Relaxed structures: NaP2BiSe6

Biaxial strain was applied to NaP2BiSe6 in the (001) plane. Positive strain is tensile. The atoms and the rest of the lattice relaxed, so that the only stress is the imposed one.

NaP2BiSe6 (P21), -1% biaxial strain in the (001) plane, relaxed in PBE (VASP):
{"group": "P2_1", "cell": {"a": 6.978, "b": 7.527, "c": 10.133, "beta": 92.68}, "sites": [["Bi", "2a", 0.2119, 0.2385, 0.0381], ["Na", "2a", 0.2927, 0.4703, 0.5028], ["P", "2a", 0.1872, 0.9641, 0.3121], ["P", "2a", 0.3136, 0.7452, 0.189], ["Se", "2a", 0.0637, 0.5565, 0.1781], ["Se", "2a", 0.0692, 0.5614, 0.8098], ["Se", "2a", 0.1329, 0.8614, 0.5048], ["Se", "2a", 0.3621, 0.8686, 0.9903], ["Se", "2a", 0.4033, 0.1811, 0.3001], ["Se", "2a", 0.4316, 0.1395, 0.707]]}

NaP2BiSe6 (P21), -0.5% biaxial strain in the (001) plane, relaxed in PBE (VASP):
{"group": "P2_1", "cell": {"a": 7.013, "b": 7.565, "c": 10.082, "beta": 92.65}, "sites": [["Bi", "2a", 0.2143, 0.2376, 0.0384], ["Na", "2a", 0.2894, 0.4706, 0.5002], ["P", "2a", 0.1883, 0.9635, 0.3127], ["P", "2a", 0.3138, 0.7458, 0.1883], ["Se", "2a", 0.0663, 0.5616, 0.8093], ["Se", "2a", 0.0664, 0.5569, 0.1778], ["Se", "2a", 0.1341, 0.8606, 0.5062], ["Se", "2a", 0.3618, 0.8699, 0.9888], ["Se", "2a", 0.4041, 0.1791, 0.3008], ["Se", "2a", 0.432, 0.1409, 0.7078]]}

NaP2BiSe6 (P21), +0.5% biaxial strain in the (001) plane, relaxed in PBE (VASP):
{"group": "P2_1", "cell": {"a": 7.083, "b": 7.641, "c": 9.986, "beta": 92.53}, "sites": [["Bi", "2a", 0.2179, 0.2357, 0.039], ["Na", "2a", 0.284, 0.4714, 0.497], ["P", "2a", 0.19, 0.9623, 0.3141], ["P", "2a", 0.3138, 0.747, 0.1871], ["Se", "2a", 0.0611, 0.5615, 0.8082], ["Se", "2a", 0.0711, 0.5579, 0.1772], ["Se", "2a", 0.1355, 0.8592, 0.509], ["Se", "2a", 0.3615, 0.8723, 0.9863], ["Se", "2a", 0.4046, 0.1757, 0.3022], ["Se", "2a", 0.4333, 0.1435, 0.7092]]}

NaP2BiSe6 (P21), +1% biaxial strain in the (001) plane, relaxed in PBE (VASP):
{"group": "P2_1", "cell": {"a": 7.119, "b": 7.679, "c": 9.941, "beta": 92.47}, "sites": [["Bi", "2a", 0.2204, 0.2348, 0.0396], ["Na", "2a", 0.2808, 0.472, 0.4946], ["P", "2a", 0.191, 0.9617, 0.3147], ["P", "2a", 0.3141, 0.7475, 0.1865], ["Se", "2a", 0.0583, 0.5614, 0.8077], ["Se", "2a", 0.0737, 0.5583, 0.1768], ["Se", "2a", 0.1366, 0.8584, 0.5103], ["Se", "2a", 0.3612, 0.8734, 0.985], ["Se", "2a", 0.4053, 0.1739, 0.3029], ["Se", "2a", 0.4337, 0.145, 0.71]]}

NaP2BiSe6 (P21), +1% biaxial strain in the (001) plane, other dimensions held, relaxed in PBE (VASP):
{"group": "P2_1", "cell": {"a": 7.119, "b": 7.679, "c": 10.033, "beta": 92.62}, "sites": [["Bi", "2a", 0.2184, 0.2336, 0.0407], ["Na", "2a", 0.2817, 0.4729, 0.4935], ["P", "2a", 0.1906, 0.9619, 0.3135], ["P", "2a", 0.3134, 0.7472, 0.1866], ["Se", "2a", 0.059, 0.5613, 0.8083], ["Se", "2a", 0.0719, 0.5587, 0.1757], ["Se", "2a", 0.1364, 0.8598, 0.5077], ["Se", "2a", 0.3611, 0.873, 0.9871], ["Se", "2a", 0.4045, 0.1744, 0.302], ["Se", "2a", 0.4354, 0.1438, 0.71]]}
